Trigonal PbMnZnF6 from first principles

PbMnZnF6 was modelled from BaMnZnF6 (P312) by replacing Ba by Pb.

How was it computed?
Structure relaxed by HSE06 in the program VASP. Also run on that structure: local-orbital LDA+U (SIESTA; U = 4 eV on Mn 3d). Relaxed separately: r2SCAN (VASP) and the machine-learned potential MACE-MPA-0.

Computing times, on virtual CPUs of a shared Intel Xeon server
Method | k-points | One run
HSE06 (VASP) | 3×3×3 | not given
r2SCAN (VASP) | 6×6×5 | not given
LDA+U (SIESTA) | 6×6×5 | 82 s on 4 CPUs
mBEEF (VASP) | 6×6×5 | not given
B3LYP (VASP) | 3×3×3 | not given
HSE06+BSE (VASP) | 5×5×4 | not given
MACE-MPA-0 | n/a | under 1 s on 1 CPU
PBEsol+DMFT (w2dynamics) | 8×8×8 | not given
One run is the wall time to compute the 9-atom cell from scratch, at fixed geometry with those k-points, plus any analysis of its bands, orbitals and charges, which differs between methods. Semilocal runs correct the energies, forces and stresses of HSE06 (VASP) for a coarse k-mesh, and a single run's time leaves them out. The time of a method with +BSE in its name includes its semilocal bands and screening, but not the run whose gap it borrows. DMFT's k-points and times are for primitive cells, which can have fewer atoms, and one run covers its bands and all the iterations of its loop.

Spin-orbit coupling is left out of the properties listed below, though the crystal holds Pb. The formation energy's elemental references include antiferromagnetic fcc Mn. The HSE06 k-mesh is coarse, which can put its gap about 0.05 eV off. The spins were started parallel, and another order may lie lower.

Where are the atoms?
The crystal is trigonal (P312). Its primitive cell in extended XYZ format, in Å:
9
Lattice="5.5033 0 0 -2.7516 4.766 0 0 0 5.2351" pbc="T T T"
F -0.956 1.747 1.498
F 1.717 3.064 1.498
F -0.761 4.72 1.498
F 0.76 4.72 3.737
F 0.956 1.747 3.737
F -1.717 3.064 3.737
Mn 2.752 1.589 2.618
Zn 0 3.177 2.618
Pb 0 0 0

Mn has 6 F at 2.12 Å; Zn has 6 F at 2.05 Å; Pb has 6 F at 2.49 Å.

What is known of its stability?
At 0 K, MACE-MPA-0 finds no imaginary vibration in a supercell of 72 atoms.

What does the calculation predict?
Band gap (eV): HSE06 gives 4.47, r2SCAN gives 2.71, LDA+U gives 3.04
Formation energy (eV/atom): HSE06 gives −2.611, r2SCAN gives −2.685
Spin moment per atom (μB): HSE06 gives 0.56, r2SCAN gives 0.56, LDA+U gives 0.56
Volume per atom (Å³): HSE06 gives 15.26, r2SCAN gives 14.94, MACE-MPA-0 gives 15.92
Bulk modulus (GPa): MACE-MPA-0 gives 66

Dynamical mean-field theory (PBEsol+DMFT in w2dynamics; U = 6.8 eV and J = 0.76 eV on Mn d; a static U of 12 eV on F p) describes the paramagnet at 600 K. Such results depend on U and J, and a gap is typically 0.6 eV off. The paramagnet is an insulator, whose states are 79% Mn d just below the gap and 0% just above. It has a gap of about 5.6 eV and unscreened d moments of up to 4.9 μB. Excitons were added by the Bethe-Salpeter equation (HSE06+BSE, in VASP), on r2SCAN bands moved rigidly to the gap of HSE06. In tests, such excitons' binding energies lay 10 to 90% above those of published calculations. The ions are held still. In a polar crystal their screening weakens the real binding, at times severalfold if it is well under 1 eV. In a magnet the binding energy is rough, and excitons that flip a spin are left out. The equation's k-mesh and limited bands can put its refractive index 5% off, or 10% near the absorption edge. HSE06's gap is often 1 to 3 eV too narrow in a wide-gap crystal, and about 1 eV in a thin film, which puts the excitons too low by as much, and an index up to 15% too high. In HSE06+BSE, the lowest direct exciton's binding energy is 1.36 eV and the mean refractive index at 589 nm is 1.66. The binding energy counts from the smallest direct gap, and that exciton is dark or weak.